Relaxed structures: Sc2InAl3N6

One point defect at a time was put into Sc2InAl3N6: Sc-on-Al antisite (site 2 of 2); In-on-Sc antisite; N interstitial. The perfect cell has 48 atoms. Its lattice was held, and the atoms relaxed.

A neutral Sc-on-Al antisite (site 2 of 2) in Sc2InAl3N6 (P-3m1), 48-atom cell, relaxed in r2SCAN:
{"group": "P3m1", "cell": {"a": 6.099, "c": 14.929}, "sites": [["Al", "1b", "1/3", "2/3", 0.0009], ["Al", "1c", "2/3", "1/3", 0.3278], ["Al", "3d", 0, 0.5, 0.6717], ["Al", "3d", 0.1665, 0.333, 0.3279], ["Al", "3d", 0.3328, 0.1664, 0.0012], ["In", "1b", "1/3", "2/3", 0.4973], ["In", "3d", 0.3349, 0.1675, 0.4984], ["N", "1a", 0, 0, 0.4024], ["N", "1a", 0, 0, 0.9253], ["N", "1b", "1/3", "2/3", 0.253], ["N", "1b", "1/3", "2/3", 0.7467], ["N", "1c", "2/3", "1/3", 0.0762], ["N", "1c", "2/3", "1/3", 0.5973], ["N", "3d", 0.0016, 0.5008, 0.926], ["N", "3d", 0.1665, 0.3331, 0.0763], ["N", "3d", 0.1732, 0.3464, 0.5926], ["N", "3d", 0.333, 0.1665, 0.2527], ["N", "3d", 0.3417, 0.1709, 0.7502], ["N", "3d", 0.5009, 0.0018, 0.4015], ["Sc", "1a", 0, 0, 0.1645], ["Sc", "1a", 0, 0, 0.668], ["Sc", "1c", "2/3", "1/3", 0.8389], ["Sc", "3d", 0, 0.5, 0.1645], ["Sc", "3d", 0.1671, 0.3342, 0.8374]]}

A neutral Sc-on-Al antisite (site 2 of 2) in Sc2InAl3N6 (P-3m1), 48-atom cell, relaxed in PBEsol:
{"group": "P3m1", "cell": {"a": 6.09, "c": 14.882}, "sites": [["Al", "1b", "1/3", "2/3", 0.0009], ["Al", "1c", "2/3", "1/3", 0.3272], ["Al", "3d", 0.1665, 0.333, 0.3274], ["Al", "3d", 0.3327, 0.1664, 0.0011], ["Al", "3d", 0.5, 0, 0.6724], ["In", "1b", "1/3", "2/3", 0.4974], ["In", "3d", 0.3349, 0.1674, 0.4985], ["N", "1a", 0, 0, 0.4019], ["N", "1a", 0, 0, 0.9251], ["N", "1b", "1/3", "2/3", 0.2522], ["N", "1b", "1/3", "2/3", 0.7475], ["N", "1c", "2/3", "1/3", 0.0765], ["N", "1c", "2/3", "1/3", 0.598], ["N", "3d", 0.0015, 0.5008, 0.9257], ["N", "3d", 0.1665, 0.3331, 0.0766], ["N", "3d", 0.1732, 0.3463, 0.5932], ["N", "3d", 0.333, 0.1665, 0.2519], ["N", "3d", 0.3409, 0.1704, 0.7509], ["N", "3d", 0.5009, 0.0018, 0.4011], ["Sc", "1a", 0, 0, 0.1642], ["Sc", "1a", 0, 0, 0.6681], ["Sc", "1c", "2/3", "1/3", 0.8394], ["Sc", "3d", 0, 0.5, 0.1642], ["Sc", "3d", 0.167, 0.334, 0.8376]]}

A neutral In-on-Sc antisite in Sc2InAl3N6 (P-3m1), 48-atom cell, relaxed in r2SCAN:
{"group": "P3m1", "cell": {"a": 6.099, "c": 14.929}, "sites": [["Al", "1a", 0, 0, 0.6712], ["Al", "1b", "1/3", "2/3", 0.9987], ["Al", "1c", "2/3", "1/3", 0.3302], ["Al", "3d", 0.1668, 0.3336, 0.3303], ["Al", "3d", 0.3335, 0.1668, 0.9985], ["Al", "3d", 0.5, 0, 0.6712], ["In", "1a", 0, 0, 0.1645], ["In", "1b", "1/3", "2/3", 0.5009], ["In", "3d", 0.3332, 0.1666, 0.5006], ["N", "1a", 0, 0, 0.4042], ["N", "1a", 0, 0, 0.9233], ["N", "1b", "1/3", "2/3", 0.2528], ["N", "1b", "1/3", "2/3", 0.7465], ["N", "1c", "2/3", "1/3", 0.0761], ["N", "1c", "2/3", "1/3", 0.597], ["N", "3d", 0.0008, 0.5004, 0.4043], ["N", "3d", 0.1666, 0.3333, 0.5972], ["N", "3d", 0.1687, 0.3374, 0.0727], ["N", "3d", 0.3333, 0.1666, 0.7464], ["N", "3d", 0.3375, 0.1687, 0.2562], ["N", "3d", 0.5004, 0.0008, 0.9232], ["Sc", "1c", "2/3", "1/3", 0.8348], ["Sc", "3d", 0.1666, 0.3333, 0.8349], ["Sc", "3d", 0.5, 0.0001, 0.1644]]}

A neutral In-on-Sc antisite in Sc2InAl3N6 (P-3m1), 48-atom cell, relaxed in PBEsol:
{"group": "P3m1", "cell": {"a": 6.09, "c": 14.882}, "sites": [["Al", "1a", 0, 0, 0.6718], ["Al", "1b", "1/3", "2/3", 0.9983], ["Al", "1c", "2/3", "1/3", 0.3299], ["Al", "3d", 0.1668, 0.3337, 0.3299], ["Al", "3d", 0.3336, 0.1668, 0.9983], ["Al", "3d", 0.5, 0.0001, 0.6718], ["In", "1a", 0, 0, 0.1642], ["In", "1b", "1/3", "2/3", 0.501], ["In", "3d", 0.3332, 0.1666, 0.5007], ["N", "1a", 0, 0, 0.4038], ["N", "1a", 0, 0, 0.9228], ["N", "1b", "1/3", "2/3", 0.252], ["N", "1b", "1/3", "2/3", 0.7474], ["N", "1c", "2/3", "1/3", 0.0764], ["N", "1c", "2/3", "1/3", 0.5976], ["N", "3d", 0.0009, 0.5004, 0.4039], ["N", "3d", 0.1666, 0.3333, 0.5978], ["N", "3d", 0.169, 0.338, 0.0725], ["N", "3d", 0.3333, 0.1666, 0.7472], ["N", "3d", 0.3381, 0.1691, 0.2557], ["N", "3d", 0.5004, 0.0008, 0.9228], ["Sc", "1c", "2/3", "1/3", 0.8351], ["Sc", "3d", 0.1666, 0.3333, 0.8351], ["Sc", "3d", 0.5, 0.0001, 0.1641]]}

A neutral N interstitial in Sc2InAl3N6 (P-3m1), 48-atom cell, spin-polarized, relaxed in r2SCAN:
{"group": "P3m1", "cell": {"a": 6.099, "c": 14.929}, "sites": [["Al", "1a", 0, 0, 0.3254], ["Al", "1b", "1/3", "2/3", 0.6739], ["Al", "1c", "2/3", "1/3", 0.0014], ["Al", "3d", 0.1667, 0.3333, 0.0016], ["Al", "3d", 0.3477, 0.1739, 0.6795], ["Al", "3d", 0.5048, 0.0095, 0.3232], ["In", "1c", "2/3", "1/3", 0.5016], ["In", "3d", 0.1754, 0.3509, 0.4899], ["N", "1a", 0, 0, 0.0758], ["N", "1a", 0, 0, 0.5476], ["N", "1a", 0, 0, 0.6358], ["N", "1b", "1/3", "2/3", 0.3963], ["N", "1b", "1/3", "2/3", 0.9285], ["N", "1c", "2/3", "1/3", 0.2478], ["N", "1c", "2/3", "1/3", 0.7502], ["N", "3d", 0.0003, 0.5002, 0.0762], ["N", "3d", 0.0009, 0.5005, 0.5994], ["N", "3d", 0.1666, 0.3332, 0.2508], ["N", "3d", 0.1709, 0.3419, 0.7552], ["N", "3d", 0.3332, 0.1666, 0.9276], ["N", "3d", 0.3413, 0.1706, 0.3967], ["Sc", "1a", 0, 0, 0.8393], ["Sc", "1b", "1/3", "2/3", 0.1639], ["Sc", "3d", 0.0033, 0.5016, 0.8408], ["Sc", "3d", 0.3327, 0.1663, 0.1623]]}

A neutral N interstitial in Sc2InAl3N6 (P-3m1), 48-atom cell, spin-polarized, relaxed in PBEsol:
{"group": "P3m1", "cell": {"a": 6.09, "c": 14.882}, "sites": [["Al", "1a", 0, 0, 0.325], ["Al", "1b", "1/3", "2/3", 0.6745], ["Al", "1c", "2/3", "1/3", 0.0014], ["Al", "3d", 0.1667, 0.3333, 0.0017], ["Al", "3d", 0.3479, 0.174, 0.6803], ["Al", "3d", 0.5046, 0.0091, 0.3225], ["In", "1c", "2/3", "1/3", 0.5016], ["In", "3d", 0.1757, 0.3513, 0.4898], ["N", "1a", 0, 0, 0.0761], ["N", "1a", 0, 0, 0.5479], ["N", "1a", 0, 0, 0.6361], ["N", "1b", "1/3", "2/3", 0.3953], ["N", "1b", "1/3", "2/3", 0.9283], ["N", "1c", "2/3", "1/3", 0.2467], ["N", "1c", "2/3", "1/3", 0.7514], ["N", "3d", 0.0004, 0.5002, 0.0764], ["N", "3d", 0.001, 0.5005, 0.6001], ["N", "3d", 0.1666, 0.3332, 0.25], ["N", "3d", 0.1707, 0.3415, 0.756], ["N", "3d", 0.3333, 0.1666, 0.9274], ["N", "3d", 0.3412, 0.1706, 0.3961], ["Sc", "1a", 0, 0, 0.8398], ["Sc", "1b", "1/3", "2/3", 0.1634], ["Sc", "3d", 0.0032, 0.5016, 0.8411], ["Sc", "3d", 0.3327, 0.1663, 0.162]]}
